Relaxed structures: ScInN2

The outermost plane of N on both faces of a (11-20) film of ScInN2 was replaced by P, As or Sb. The film has 20 atoms in its cell. They relaxed, at the in-plane lattice that an earlier step gave it.

A (11-20) film of ScInN2, about 8 Å thick ({110} on the underlying cubic axes), relaxed in PBEsol (GPAW):
20
Lattice="5.5188 0 0 -1.916 5.2964 0 0 0 19.5038" pbc="T T F"
In 2.759 0 6.538
N 0.876 1.294 6.571
Sc -0.958 2.648 6.65
N 2.727 4.003 6.571
Sc 0 0 8.051
N 3.78 1.379 8.089
In 1.801 2.648 8.053
N -0.177 3.918 8.089
In 2.759 0 9.752
N 0.891 1.311 9.752
Sc -0.958 2.648 9.752
N 2.711 3.985 9.752
N 3.78 1.379 11.415
N -0.177 3.918 11.415
Sc 0 0 11.452
In 1.801 2.648 11.451
N 0.876 1.294 12.933
Sc -0.958 2.648 12.854
N 2.727 4.003 12.933
In 2.759 0 12.966

A (11-20) film of ScInN2, about 8 Å thick ({110} on the underlying cubic axes), with P for the outermost N, relaxed in PBEsol (GPAW):
20
Lattice="5.5188 0 0 -1.916 5.2964 0 0 0 19.4498" pbc="T T F"
P 0.831 1.274 5.805
P 2.772 4.022 5.805
In 2.759 0 6.43
Sc -0.958 2.648 6.677
In 1.801 2.648 7.993
N 3.761 1.335 8.121
N -0.158 3.961 8.121
Sc 0 0 8.153
In 2.759 0 9.725
N 0.877 1.314 9.725
Sc -0.958 2.648 9.725
N 2.726 3.982 9.725
Sc 0 0 11.296
N 3.761 1.335 11.329
N -0.158 3.961 11.329
In 1.801 2.648 11.457
Sc -0.958 2.648 12.773
In 2.759 0 13.02
P 0.831 1.274 13.645
P 2.772 4.022 13.645

A (11-20) film of ScInN2, about 8 Å thick ({110} on the underlying cubic axes), with As for the outermost N, relaxed in PBEsol (GPAW):
20
Lattice="5.5188 0 0 -1.916 5.2964 0 0 0 19.4498" pbc="T T F"
As 0.678 1.057 5.333
As 2.925 4.239 5.333
In 2.759 0 6.388
Sc -0.958 2.648 6.68
In 1.801 2.648 7.969
N 3.818 1.306 8.109
N -0.215 3.991 8.109
Sc 0 0 8.152
In 2.759 0 9.725
N 0.884 1.331 9.725
Sc -0.958 2.648 9.725
N 2.719 3.965 9.725
Sc 0 0 11.298
N 3.818 1.306 11.341
N -0.215 3.991 11.341
In 1.801 2.648 11.481
Sc -0.958 2.648 12.77
In 2.759 0 13.062
As 0.678 1.057 14.117
As 2.925 4.239 14.117

A (11-20) film of ScInN2, about 8 Å thick ({110} on the underlying cubic axes), with Sb for the outermost N, relaxed in PBEsol (GPAW):
20
Lattice="5.5188 0 0 -1.916 5.2964 0 0 0 19.4498" pbc="T T F"
Sb 0.745 1.25 4.869
Sb 2.857 4.047 4.869
In 2.759 0 6.294
Sc -0.958 2.648 6.694
In 1.801 2.648 7.942
N 3.837 1.294 8.096
N -0.234 4.002 8.096
Sc 0 0 8.165
In 2.759 0 9.725
N 0.861 1.31 9.725
Sc -0.958 2.648 9.725
N 2.742 3.987 9.725
Sc 0 0 11.285
N 3.837 1.294 11.354
N -0.234 4.002 11.354
In 1.801 2.648 11.508
Sc -0.958 2.648 12.756
In 2.759 0 13.155
Sb 0.745 1.25 14.581
Sb 2.857 4.047 14.581
